Relaxed structures: VReSi4

The outermost plane of Si on both faces of a (100) film of VReSi4 was replaced by Ga, Ge or Sn. The film has 12 atoms in its cell. They relaxed, at the in-plane lattice that an earlier step gave it.

A (100) film of VReSi4, about 8 Å thick ({001} on the underlying tetragonal axes), relaxed in PBEsol:
12
Lattice="3.1334 0 0 0 6.2988 0 0 0 19.3766" pbc="T T F"
Si 0 3.202 6.53
Si 0 6.275 6.565
V 1.567 1.576 7.778
Re 1.567 4.72 7.838
Si 0 3.093 9.033
Si 0 0.062 9.064
Si 1.567 1.529 10.313
Si 1.567 4.796 10.344
Re 0 3.169 11.539
V 0 0.014 11.598
Si 1.567 1.615 12.811
Si 1.567 4.687 12.847

A (100) film of VReSi4, about 8 Å thick ({001} on the underlying tetragonal axes), with Ga for the outermost Si, relaxed in PBEsol:
12
Lattice="3.1334 0 0 0 6.2988 0 0 0 19.3192" pbc="T T F"
Ga 0 3.172 6.368
Ga 0 6.291 6.381
V 1.567 1.582 7.728
Re 1.567 4.734 7.838
Si 0 0.038 9.003
Si 0 3.132 8.981
Si 1.567 1.552 10.316
Si 1.567 4.757 10.338
Re 0 3.155 11.482
V 0 0.008 11.591
Ga 1.567 1.598 12.938
Ga 1.567 4.717 12.951

A (100) film of VReSi4, about 8 Å thick ({001} on the underlying tetragonal axes), with Ge for the outermost Si, relaxed in PBEsol:
12
Lattice="3.1334 0 0 0 6.2988 0 0 0 19.3192" pbc="T T F"
Ge 0 3.212 6.307
Ge 0 6.266 6.34
V 1.567 1.578 7.754
Re 1.567 4.725 7.848
Si 0 0.054 8.997
Si 0 3.11 8.971
Si 1.567 1.536 10.322
Si 1.567 4.779 10.348
Re 0 3.164 11.472
V 0 0.013 11.565
Ge 1.567 1.623 12.979
Ge 1.567 4.677 13.012

A (100) film of VReSi4, about 8 Å thick ({001} on the underlying tetragonal axes), with Sn for the outermost Si, relaxed in PBEsol:
12
Lattice="3.1334 0 0 0 6.2988 0 0 0 19.3192" pbc="T T F"
Sn 0 3.224 5.835
Sn 0 6.237 5.85
V 1.567 1.569 7.749
Re 1.567 4.746 7.886
Si 0 3.145 8.934
Si 0 0.025 8.977
Si 1.567 1.565 10.342
Si 1.567 4.744 10.386
Re 0 3.143 11.433
V 0 0.021 11.571
Sn 1.567 1.652 13.47
Sn 1.567 4.665 13.485
